NaBaSrO6I (R3)

This crystal was built from CsSr2O6I (R3) by replacing 50% of the Sr by Ba in an ordered pattern, then replacing Cs by Na.

Our DFT code relaxed the cell in PBEsol, with our DFT code's soft PAW datasets, plane waves to 420 eV, Gaussian smearing of 0.02 eV. That geometry also served for the hybrid HSE06 (our DFT code). A copy was also relaxed with the machine-learned potential MACE-MPA-0.

Computing times, on virtual CPUs of a shared Intel Xeon server
Method | k-points | One run
PBEsol (our DFT code) | 5×5×5 | 2.1 min on 1 CPU
SCAN+rVV10 (VASP) | 5×5×5 | not given
r2SCAN (our DFT code) | 5×5×5 | 90 s on 1 CPU
HSE06 (our DFT code) | 3×3×3 | 2.5 min on 1 CPU
CAM-B3LYP (our DFT code) | 3×3×3 | 2.9 min on 1 CPU
MACE-MPA-0 | n/a | 16 s on 1 CPU
One run is the wall time to compute the 10-atom cell from scratch, at fixed geometry with those k-points, plus any analysis of its bands, orbitals and charges, which differs between methods.

Spin-orbit coupling is left out of the properties listed below, though the crystal holds I. The formation energy's elemental references include the I2 molecule.

data_NaBaSrO6I
_symmetry_space_group_name_H-M 'R3'
_symmetry_Int_Tables_number 146
_cell_length_a 5.955
_cell_length_b 5.955
_cell_length_c 17.316
_cell_angle_alpha 90
_cell_angle_beta 90
_cell_angle_gamma 120
loop_
_atom_site_label
_atom_site_fract_x
_atom_site_fract_y
_atom_site_fract_z
O1 0.0358 0.4489 0.1652
O2 0.2855 0.3903 0.2925
Ba1 0 0 0.2026
Sr1 0 0 0.7428
I1 0 0 0.5594
Na1 0 0 0.9336

Property | Method and value
Band gap (eV) | PBEsol gives 2.39, HSE06 gives 4.07
Formation energy (eV/atom) | PBEsol gives −1.755, MACE-MPA-0 gives −1.811
Volume per atom (Å³) | PBEsol gives 17.72, MACE-MPA-0 gives 18.47
Mean static permittivity | PBEsol gives 8.5
Bulk modulus (GPa) | PBEsol gives 49, MACE-MPA-0 gives 38
Harmonic-mean electron mass (m_e) | PBEsol gives 0.629

In PBEsol the gap is direct; the valence edge is mainly O p. CAM-B3LYP typically makes a semiconductor's gap 2.5 eV too wide. The hybrid CAM-B3LYP in our DFT code disagrees on the band gap, giving 7.06 eV.

At 0 K, PBEsol finds no imaginary vibration at the zone centre.